Relaxed structures: TiPt5

In TiPt5, every Ti atom was replaced by V, Mn, Zr or Hf. Each began in the structure of TiPt5, and the atoms and the lattice relaxed within its symmetry.

TiPt5 (Cmmm), relaxed in HSEsol:
{"group": "Cmmm", "cell": {"a": 3.821, "b": 11.718, "c": 3.929}, "sites": [["Pt", "2c", 0, 0.5, 0.5], ["Pt", "4i", 0, 0.3413, 0], ["Pt", "4j", 0, 0.1649, 0.5], ["Ti", "2a", 0, 0, 0]]}

VPt5 (Cmmm), spin-polarized, relaxed in PBEsol:
{"group": "Cmmm", "cell": {"a": 3.843, "b": 11.674, "c": 3.908}, "sites": [["Pt", "2c", 0, 0.5, 0.5], ["Pt", "4i", 0, 0.3415, 0], ["Pt", "4j", 0, 0.1634, 0.5], ["V", "2a", 0, 0, 0]]}

VPt5 (Cmmm), spin-polarized, relaxed in HSEsol:
{"group": "Cmmm", "cell": {"a": 3.845, "b": 11.711, "c": 3.894}, "sites": [["Pt", "2c", 0, 0.5, 0.5], ["Pt", "4i", 0, 0.3406, 0], ["Pt", "4j", 0, 0.166, 0.5], ["V", "2a", 0, 0, 0]]}

MnPt5 (Cmmm), spin-polarized, relaxed in r2SCAN:
{"group": "Cmmm", "cell": {"a": 3.903, "b": 11.849, "c": 3.917}, "sites": [["Mn", "2a", 0, 0, 0], ["Pt", "2c", 0, 0.5, 0.5], ["Pt", "4i", 0, 0.3393, 0], ["Pt", "4j", 0, 0.1671, 0.5]]}

MnPt5 (Cmmm), spin-polarized, relaxed in HSEsol:
{"group": "Cmmm", "cell": {"a": 3.852, "b": 11.778, "c": 3.894}, "sites": [["Mn", "2a", 0, 0, 0], ["Pt", "2c", 0, 0.5, 0.5], ["Pt", "4i", 0, 0.3379, 0], ["Pt", "4j", 0, 0.167, 0.5]]}

ZrPt5 (Cmmm), relaxed in PBEsol:
{"group": "Cmmm", "cell": {"a": 3.938, "b": 11.979, "c": 3.991}, "sites": [["Pt", "2c", 0, 0.5, 0.5], ["Pt", "4i", 0, 0.3377, 0], ["Pt", "4j", 0, 0.168, 0.5], ["Zr", "2a", 0, 0, 0]]}

ZrPt5 (Cmmm), relaxed in HSEsol:
{"group": "Cmmm", "cell": {"a": 3.914, "b": 11.942, "c": 3.976}, "sites": [["Pt", "2c", 0, 0.5, 0.5], ["Pt", "4i", 0, 0.3379, 0], ["Pt", "4j", 0, 0.1679, 0.5], ["Zr", "2a", 0, 0, 0]]}

HfPt5 (Cmmm), relaxed in HSEsol:
{"group": "Cmmm", "cell": {"a": 3.912, "b": 11.914, "c": 3.969}, "sites": [["Hf", "2a", 0, 0, 0], ["Pt", "2c", 0, 0.5, 0.5], ["Pt", "4i", 0, 0.3383, 0], ["Pt", "4j", 0, 0.1676, 0.5]]}

VPt5 (Cmmm), held on the lattice of TiPt5, spin-polarized, relaxed in r2SCAN:
{"group": "Cmmm", "cell": {"a": 3.879, "b": 11.812, "c": 3.967}, "sites": [["Pt", "2c", 0, 0.5, 0.5], ["Pt", "4i", 0, 0.3415, 0], ["Pt", "4j", 0, 0.1646, 0.5], ["V", "2a", 0, 0, 0]]}

VPt5 (Cmmm), held on the lattice of TiPt5, spin-polarized, relaxed in PBEsol:
{"group": "Cmmm", "cell": {"a": 3.864, "b": 11.739, "c": 3.937}, "sites": [["Pt", "2c", 0, 0.5, 0.5], ["Pt", "4i", 0, 0.3418, 0], ["Pt", "4j", 0, 0.1634, 0.5], ["V", "2a", 0, 0, 0]]}

VPt5 (Cmmm), held on the lattice of TiPt5, spin-polarized, relaxed in HSEsol:
{"group": "Cmmm", "cell": {"a": 3.821, "b": 11.719, "c": 3.93}, "sites": [["Pt", "2c", 0, 0.5, 0.5], ["Pt", "4i", 0, 0.3408, 0], ["Pt", "4j", 0, 0.1662, 0.5], ["V", "2a", 0, 0, 0]]}
